Relaxed structures: YAlO3

Shear strain was applied to YAlO3 between [0001] and [1-100]. The strain is the decrease of the right angle between them, in hundredths of a radian. Only the atoms relaxed in the strained cells.

YAlO3 (R-3c), +1.12% shear strain between [0001] and [1-100], relaxed in PBEsol (VASP):
{"group": "C2/c", "cell": {"a": 8.961, "b": 5.257, "c": 5.153, "beta": 124.13}, "sites": [["Al", "4d", 0.25, 0.25, 0.5], ["O", "4e", 0, 0.1767, 0.25], ["O", "8f", 0.2137, 0.4593, 0.1727], ["Y", "4e", 0, 0.2485, 0.75]]}

YAlO3 (R-3c), +1.12% shear strain between [0001] and [1-100], relaxed in PBE (Quantum ESPRESSO):
{"group": "C2/c", "cell": {"a": 9.078, "b": 5.312, "c": 5.217, "beta": 124.26}, "sites": [["Al", "4d", 0.25, 0.25, 0.5], ["O", "4e", 0, 0.1742, 0.25], ["O", "8f", 0.2124, 0.4594, 0.1719], ["Y", "4e", 0, 0.2489, 0.75]]}

YAlO3 (R-3c), +2.25% shear strain between [0001] and [1-100], relaxed in PBEsol (VASP):
{"group": "C2/c", "cell": {"a": 8.994, "b": 5.257, "c": 5.126, "beta": 123.98}, "sites": [["Al", "4d", 0.25, 0.25, 0.5], ["O", "4e", 0, 0.1772, 0.25], ["O", "8f", 0.214, 0.4587, 0.1723], ["Y", "4e", 0, 0.2482, 0.75]]}

YAlO3 (R-3c), +2.25% shear strain between [0001] and [1-100], relaxed in PBE (Quantum ESPRESSO):
{"group": "C2/c", "cell": {"a": 9.111, "b": 5.312, "c": 5.189, "beta": 124.12}, "sites": [["Al", "4d", 0.25, 0.25, 0.5], ["O", "4e", 0, 0.175, 0.25], ["O", "8f", 0.213, 0.4584, 0.1714], ["Y", "4e", 0, 0.2483, 0.75]]}

YAlO3 (R-3c), +3.38% shear strain between [0001] and [1-100], relaxed in PBEsol (VASP):
{"group": "C2/c", "cell": {"a": 9.027, "b": 5.257, "c": 5.098, "beta": 123.84}, "sites": [["Al", "4d", 0.25, 0.25, 0.5], ["O", "4e", 0, 0.1797, 0.25], ["O", "8f", 0.2157, 0.4561, 0.171], ["Y", "4e", 0, 0.2468, 0.75]]}

YAlO3 (R-3c), +3.38% shear strain between [0001] and [1-100], relaxed in PBE (Quantum ESPRESSO):
{"group": "C2/c", "cell": {"a": 9.144, "b": 5.312, "c": 5.161, "beta": 123.98}, "sites": [["Al", "4d", 0.25, 0.25, 0.5], ["O", "4e", 0, 0.1767, 0.25], ["O", "8f", 0.2143, 0.4563, 0.1705], ["Y", "4e", 0, 0.2471, 0.75]]}
